Relaxed structures: FeN

In FeN, every Fe atom was replaced by Mn, Ga or Ru. Each began in the structure of FeN, and the atoms and the lattice relaxed within its symmetry.

RuN (F-43m), relaxed in PBEsol (VASP):
{"group": "F-43m", "cell": {"a": 4.5}, "sites": [["N", "4d", 0.25, 0.25, 0.75], ["Ru", "4a", 0, 0, 0]]}

GaN (F-43m), held on the lattice of FeN, relaxed in PBEsol (VASP):
{"group": "F-43m", "cell": {"a": 4.187}, "sites": [["Ga", "4a", 0, 0, 0], ["N", "4d", 0.25, 0.25, 0.75]]}
